Computed properties of TiNbO4 (Pc)

TiNbO4 was built from TiVO4 (Pc; itself made from VO2 by substitution) by replacing V by Nb.

How was it computed?
Structure relaxed by PBEsol in a DFT program. Relaxed separately: the machine-learned potential PET-OMat-S.

Computing times, on virtual CPUs of a shared Intel Xeon (Granite Rapids) server
Method | k-points | One run
PBEsol | 6×7×6 | 2 min on 2 CPUs
r2SCAN | 6×7×6 | 1.8 min on 1 CPU
HSE06 | 4×4×4 | 3.5 min on 6 CPUs
PET-OMat-S | n/a | under 1 s on 1 CPU
One run is the wall time to compute the 12-atom cell from scratch, at fixed geometry with those k-points, plus any analysis of its bands, orbitals and charges, which differs between methods.

The relaxed crystal lies within 0.1 Å of the higher symmetry P21/c. In a test of crystals so near a higher symmetry, about one in twenty had stopped over 1 meV per atom short of its minimum. The density of states is a broadened average over interpolated bands, and can be 20% or more from the value at the Fermi level itself.

What does the calculation predict?
Method | Formation energy (eV/atom) | Volume per atom (Å³) | Bulk modulus (GPa) | Density of states within 0.4 eV of E_F (states/eV per atom)
PBEsol | −2.858 | 11.06 | n/a | 0.51
PET-OMat-S | n/a | 11.57 | 197 | n/a

It has no band gap in PBEsol, and the states at the Fermi level are mainly Ti d and Nb d.

What has been measured?
A sample of this composition has been made, with a cell that fits P42/mnm (quoted by Hiroi, 2015).

What is known of its stability?
At 0 K, PET-OMat-S finds no imaginary vibration in a supercell of 24 atoms.

Where are the atoms?
data_TiNbO4
_symmetry_space_group_name_H-M 'Pc'
_symmetry_Int_Tables_number 7
_cell_length_a 5.571
_cell_length_b 4.723
_cell_length_c 5.589
_cell_angle_alpha 90
_cell_angle_beta 115.56
_cell_angle_gamma 90
loop_
_atom_site_label
_atom_site_fract_x
_atom_site_fract_y
_atom_site_fract_z
O1 0.1011 0.4498 0.404
O2 0.9018 0.053 0.6011
O3 0.3996 0.0507 0.0971
O4 0.5965 0.5536 0.3968
Ti1 0.2499 0.2482 0.7511
Nb1 0.751 0.2515 0.2499